Relaxed structures: In4Ga4Se7Te

In In4Ga4Se7Te, one In atom in 8 (site 1 of 4) was replaced by Zn, Hg or Pb. All runs used one cell of 32 atoms, in which the atoms and the lattice relaxed.

In4Ga4Se7Te (Pm), relaxed in rVV10:
{"group": "Pm", "cell": {"a": 6.972, "b": 4.024, "c": 16.579, "beta": 90.43}, "sites": [["Ga", "1a", 0.1514, 0, 0.6773], ["Ga", "1a", 0.1613, 0, 0.8285], ["Ga", "1b", 0.3428, 0.5, 0.3337], ["Ga", "1b", 0.6682, 0.5, 0.8382], ["In", "1a", 0.8329, 0, 0.331], ["In", "1a", 0.8334, 0, 0.1612], ["In", "1b", 0.338, 0.5, 0.1718], ["In", "1b", 0.6726, 0.5, 0.679], ["Se", "1a", 0.1739, 0, 0.0891], ["Se", "1a", 0.1857, 0, 0.4013], ["Se", "1a", 0.8374, 0, 0.9031], ["Se", "1a", 0.842, 0, 0.6002], ["Se", "1b", 0.3281, 0.5, 0.8963], ["Se", "1b", 0.6577, 0.5, 0.4098], ["Se", "1b", 0.6607, 0.5, 0.0836], ["Te", "1b", 0.3141, 0.5, 0.5956]]}

In4Ga4Se7Te (Pm), relaxed in r2SCAN+rVV10:
{"group": "Pm", "cell": {"a": 6.801, "b": 3.925, "c": 16.659, "beta": 90.36}, "sites": [["Ga", "1a", 0.1511, 0, 0.6789], ["Ga", "1a", 0.1607, 0, 0.8263], ["Ga", "1b", 0.3429, 0.5, 0.3323], ["Ga", "1b", 0.669, 0.5, 0.8367], ["In", "1a", 0.8314, 0, 0.3286], ["In", "1a", 0.8324, 0, 0.1627], ["In", "1b", 0.3385, 0.5, 0.1742], ["In", "1b", 0.6745, 0.5, 0.6815], ["Se", "1a", 0.1744, 0, 0.0927], ["Se", "1a", 0.1844, 0, 0.3979], ["Se", "1a", 0.8378, 0, 0.9003], ["Se", "1a", 0.8423, 0, 0.6032], ["Se", "1b", 0.3279, 0.5, 0.8927], ["Se", "1b", 0.6571, 0.5, 0.4067], ["Se", "1b", 0.6597, 0.5, 0.0863], ["Te", "1b", 0.3159, 0.5, 0.5989]]}

Zn substituting for In (site 1 of 4) in In4Ga4Se7Te (Pm), 1 in 8, relaxed in r2SCAN+D3(BJ):
32
Lattice="-6.8112 3.9317 0.0346 6.8112 3.9317 -0.0346 0.0841 -3.9317 -16.3403" pbc="T T T"
Se 1.201 -0.03 -14.667
Se -2.163 -1.966 -14.596
Se -5.61 0.03 -14.633
Se -2.188 1.966 -14.552
Ga 2.324 1.966 -13.701
Ga -1.027 0.008 -13.519
Ga -1.027 3.924 -13.519
Ga -4.465 1.966 -13.416
Ga -0.958 0.003 -11.063
In 2.28 1.966 -11.116
Ga -0.958 3.928 -11.063
Zn -4.557 1.966 -10.983
Se 1.172 -0.063 -9.936
Te -2.182 1.966 -9.874
Se 1.172 3.995 -9.936
Te 4.728 1.966 -9.799
Se -4.45 1.966 -6.677
Se 2.359 1.966 -6.713
Se -1.235 0.004 -6.551
Se -1.235 3.927 -6.551
Ga -2.314 1.966 -5.456
Ga 4.499 1.966 -5.498
In 1.168 -0.001 -5.422
In 1.168 3.932 -5.422
In 4.522 1.966 -2.863
In -2.291 1.966 -2.819
In 1.151 3.931 -2.656
In -5.66 3.932 -2.622
Se -1.174 3.934 -1.478
Se 5.637 3.929 -1.513
Se 2.327 1.966 -1.401
Se 2.321 5.898 -1.396

Zn substituting for In (site 1 of 4) in In4Ga4Se7Te (Pm), 1 in 8, relaxed in rVV10:
32
Lattice="-6.9661 4.0218 0.0441 6.9661 4.0218 -0.0441 0.1088 -4.0218 -16.3426" pbc="T T T"
Se -2.199 -2.011 -14.653
Se -5.722 0.03 -14.683
Se 1.244 -0.03 -14.727
Se -2.225 2.011 -14.614
Ga 2.389 2.011 -13.735
Ga -1.033 0.014 -13.558
Ga -1.033 4.008 -13.558
Ga -4.549 2.011 -13.409
In 2.35 2.011 -11.095
Ga -0.966 0.007 -11.049
Ga -0.966 4.015 -11.049
Zn -4.637 2.011 -10.929
Se 1.213 -0.062 -9.888
Se 1.213 4.084 -9.888
Te -2.207 2.011 -9.819
Te 4.857 2.011 -9.769
Se 2.416 2.011 -6.761
Se -4.549 2.011 -6.714
Se -1.265 0.004 -6.603
Se -1.265 4.018 -6.603
In 1.191 0.001 -5.454
Ga -2.358 2.011 -5.468
Ga 4.61 2.011 -5.518
In 1.191 4.021 -5.454
In -2.327 2.011 -2.78
In 4.639 2.011 -2.83
In -5.783 4.024 -2.593
In 1.183 4.019 -2.637
Se 5.781 4.02 -1.462
Se 2.386 2.011 -1.358
Se -1.185 4.024 -1.418
Se 2.38 6.033 -1.359

Hg substituting for In (site 1 of 4) in In4Ga4Se7Te (Pm), 1 in 8, relaxed in r2SCAN+D3(BJ):
32
Lattice="-6.8383 3.943 0.0381 6.8383 3.943 -0.0381 0.0924 -3.943 -16.3808" pbc="T T T"
Se 1.183 0.013 -14.75
Se -5.655 -0.013 -14.712
Se -2.169 -1.972 -14.566
Se -2.143 1.972 -14.635
Ga 2.362 -1.972 -13.77
Ga 2.334 1.972 -13.681
Ga -1.025 0.012 -13.5
Ga -1.025 3.931 -13.5
Hg -4.543 1.972 -11.258
In 2.242 1.972 -11.083
Ga -0.94 0.039 -11.029
Ga -0.94 3.904 -11.029
Se 1.148 -0.019 -9.853
Te 4.742 1.972 -9.856
Se 1.148 3.962 -9.853
Te -2.15 1.972 -9.799
Se -4.463 1.972 -6.675
Se 2.377 1.972 -6.715
Se -1.24 0.004 -6.555
Se -1.24 3.939 -6.555
Ga -2.319 1.972 -5.464
Ga 4.523 1.972 -5.508
In 1.174 0 -5.438
In 1.174 3.943 -5.438
In 4.549 1.972 -2.871
In -2.291 1.972 -2.828
In 1.161 3.945 -2.672
In -5.678 3.941 -2.634
Se -1.169 3.944 -1.493
Se 5.669 3.942 -1.531
Se 2.341 1.972 -1.425
Se 2.34 5.915 -1.416

Hg substituting for In (site 1 of 4) in In4Ga4Se7Te (Pm), 1 in 8, relaxed in rVV10:
32
Lattice="-6.9973 4.0355 0.0493 6.9973 4.0355 -0.0493 0.1212 -4.0355 -16.3855" pbc="T T T"
Se -5.766 -0.016 -14.764
Se 1.231 0.016 -14.814
Se -2.172 2.018 -14.702
Se -2.2 -2.018 -14.629
Ga 2.44 -2.018 -13.801
Ga 2.412 2.018 -13.714
Ga -1.029 0.013 -13.537
Ga -1.029 4.022 -13.537
Hg -4.618 2.018 -11.217
In 2.322 2.018 -11.06
Ga -0.943 0.042 -11.011
Ga -0.943 3.993 -11.011
Se 1.195 -0.015 -9.809
Te 4.881 2.018 -9.822
Se 1.195 4.051 -9.809
Te -2.168 2.018 -9.745
Se 2.433 2.018 -6.762
Se -4.565 2.018 -6.715
Se -1.271 0.004 -6.604
Se -1.271 4.031 -6.604
In 1.198 -0.001 -5.471
Ga -2.368 2.018 -5.474
Ga 4.635 2.018 -5.529
In 1.198 4.036 -5.471
In -2.333 2.018 -2.785
In 4.668 2.018 -2.841
In 1.19 4.038 -2.653
In -5.807 4.034 -2.603
Se 5.814 4.035 -1.481
Se 2.399 2.018 -1.387
Se -1.184 4.036 -1.431
Se 2.397 6.053 -1.377

Pb substituting for In (site 1 of 4) in In4Ga4Se7Te (Pm), 1 in 8, spin-polarized, relaxed in r2SCAN+D3(BJ):
32
Lattice="-6.852 3.9429 0.0146 6.852 3.9429 -0.0146 0.0366 -3.9429 -16.6774" pbc="T T T"
Se 1.078 0.056 -15.064
Se -5.774 -0.056 -15.049
Se -2.142 1.971 -14.93
Se -2.239 -1.971 -14.839
Ga 2.289 -1.971 -14.176
Ga 2.257 1.971 -13.967
Ga -1.083 0.009 -13.782
Ga -1.083 3.933 -13.782
Pb -4.45 1.971 -11.352
In 2.22 1.971 -11.368
Ga -0.995 0.004 -11.316
Ga -0.995 3.939 -11.316
Se 1.077 0.026 -10.026
Te 4.689 1.971 -10.038
Se 1.077 3.917 -10.026
Te -1.936 1.971 -9.847
Se -4.484 1.971 -6.755
Se 2.368 1.971 -6.761
Se -1.254 -0.007 -6.604
Se -1.254 3.95 -6.604
In 1.163 -0.002 -5.48
Ga -2.341 1.971 -5.529
Ga 4.507 1.971 -5.529
In 1.163 3.944 -5.48
In -2.323 1.971 -2.897
In 4.528 1.971 -2.896
In -5.71 3.94 -2.696
In 1.142 3.946 -2.71
Se -1.201 3.938 -1.552
Se 5.651 3.948 -1.567
Se 2.325 5.914 -1.453
Se 2.316 1.971 -1.449

Pb substituting for In (site 1 of 4) in In4Ga4Se7Te (Pm), 1 in 8, spin-polarized, relaxed in rVV10:
32
Lattice="-7.0102 4.041 0.0256 7.0102 4.041 -0.0256 0.0642 -4.041 -16.6026" pbc="T T T"
Se 1.13 0.071 -15.053
Se -5.88 -0.071 -15.028
Se -2.097 2.02 -14.933
Se -2.262 -2.02 -14.832
Ga 2.416 -2.02 -14.216
Ga 2.346 2.02 -13.922
Ga -1.07 -0.001 -13.741
Ga -1.07 4.042 -13.741
Pb -4.609 2.02 -11.288
In 2.303 2.02 -11.268
Ga -1.013 0.002 -11.227
Ga -1.013 4.039 -11.227
Se 1.109 0.04 -9.902
Te 4.826 2.02 -9.922
Se 1.109 4.001 -9.902
Te -2.04 2.02 -9.778
Se -4.589 2.02 -6.776
Se 2.428 2.02 -6.789
Se -1.282 -0.008 -6.635
Se -1.282 4.049 -6.635
In 1.188 -0.002 -5.494
Ga -2.389 2.02 -5.525
Ga 4.623 2.02 -5.532
In 1.188 4.043 -5.494
In -2.364 2.02 -2.843
In 4.652 2.02 -2.848
In 1.172 4.045 -2.672
In -5.839 4.037 -2.646
Se -1.217 4.032 -1.475
Se 5.793 4.05 -1.501
Se 2.375 2.02 -1.396
Se 2.384 6.061 -1.398

Pb substituting for In (site 1 of 4) in In4Ga4Se7Te (Pm), 1 in 8, spin-polarized, relaxed in r2SCAN+rVV10:
32
Lattice="-6.8474 3.9407 0.0138 6.8474 3.9407 -0.0138 0.0346 -3.9407 -16.6578" pbc="T T T"
Se 1.074 0.057 -15.056
Se -5.773 -0.057 -15.042
Se -2.144 1.97 -14.92
Se -2.239 -1.97 -14.829
Ga 2.283 -1.97 -14.164
Ga 2.253 1.97 -13.953
Ga -1.084 0.01 -13.766
Ga -1.084 3.931 -13.766
In 2.217 1.97 -11.353
Ga -0.993 0.004 -11.299
Pb -4.444 1.97 -11.34
Ga -0.993 3.937 -11.299
Se 1.078 0.024 -10.007
Te 4.684 1.97 -10.019
Se 1.078 3.917 -10.007
Te -1.933 1.97 -9.826
Se -4.483 1.97 -6.755
Se 2.364 1.97 -6.76
Se -1.253 -0.008 -6.603
Se -1.253 3.949 -6.603
In 1.162 -0.002 -5.473
Ga -2.341 1.97 -5.526
Ga 4.502 1.97 -5.524
In 1.162 3.942 -5.473
In -2.323 1.97 -2.894
In 4.524 1.97 -2.89
In -5.707 3.937 -2.69
In 1.141 3.944 -2.704
Se 5.646 3.946 -1.557
Se -1.202 3.935 -1.543
Se 2.313 1.97 -1.439
Se 2.323 5.911 -1.443
